Relaxed structures: LaPdGa3

Films of LaPdGa3 with (100) faces were cut to different thicknesses. Each has the bulk's composition, and bare surfaces. The in-plane lattice was held at the bulk's, and all atoms relaxed.

LaPdGa3 (I-4m2), relaxed in LDA (GPAW):
{"group": "I-4m2", "cell": {"a": 4.227, "c": 10.472}, "sites": [["Ga", "2d", 0, 0.5, 0.75], ["Ga", "4e", 0, 0, 0.3817], ["La", "2a", 0, 0, 0], ["Pd", "2c", 0, 0.5, 0.25]]}

The (100) surface of LaPdGa3 (I-4m2), 4.2 Å film, relaxed in LDA (GPAW):
10
Lattice="4.2271 0 0 0 10.4709 0 0 0 15.1145" pbc="T T F"
Ga 2.114 9.172 6.177
Ga 2.114 1.506 6.26
Ga 0 7.683 6.295
Pd 0 2.588 6.837
La 2.114 5.228 6.993
La 0 10.463 8.121
Pd 2.114 7.824 8.278
Ga 2.114 2.448 8.819
Ga 0 3.937 8.937
Ga 0 6.741 8.855

The (100) surface of LaPdGa3 (I-4m2), 6.3 Å film, relaxed in LDA (GPAW):
15
Lattice="4.2271 0 0 0 10.4709 0 0 0 17.229" pbc="T T F"
Ga 0 7.699 6.178
Ga 2.114 9.071 6.417
Ga 2.114 1.246 6.462
La 2.114 5.376 6.541
Pd 0 2.409 7.067
Ga 2.114 2.826 8.614
Ga 0 4.351 8.614
Ga 0 6.759 8.614
Pd 2.114 7.924 8.614
La 0 10.305 8.614
Pd 0 2.409 10.161
La 2.114 5.376 10.688
Ga 2.114 1.246 10.767
Ga 2.114 9.071 10.812
Ga 0 7.699 11.051
